Relaxed structures: NbMoS4

In a sheet of NbMoS4, every Mo atom was replaced by Sn, W or Re. Each began in the structure of NbMoS4, and the atoms and the in-plane lattice relaxed within its symmetry.

A sheet of NbSnS4, unstable to distortion according to a learned potential, relaxed in PBE:
6
Lattice="6.2071 0 0 0 3.5088 0 0 0 16.1606" pbc="T T F"
S 3.97 0 6.518
S 1.197 1.754 6.486
Sn 0.021 0 8.08
Nb 3.094 1.754 8.08
S 3.97 0 9.643
S 1.197 1.754 9.674
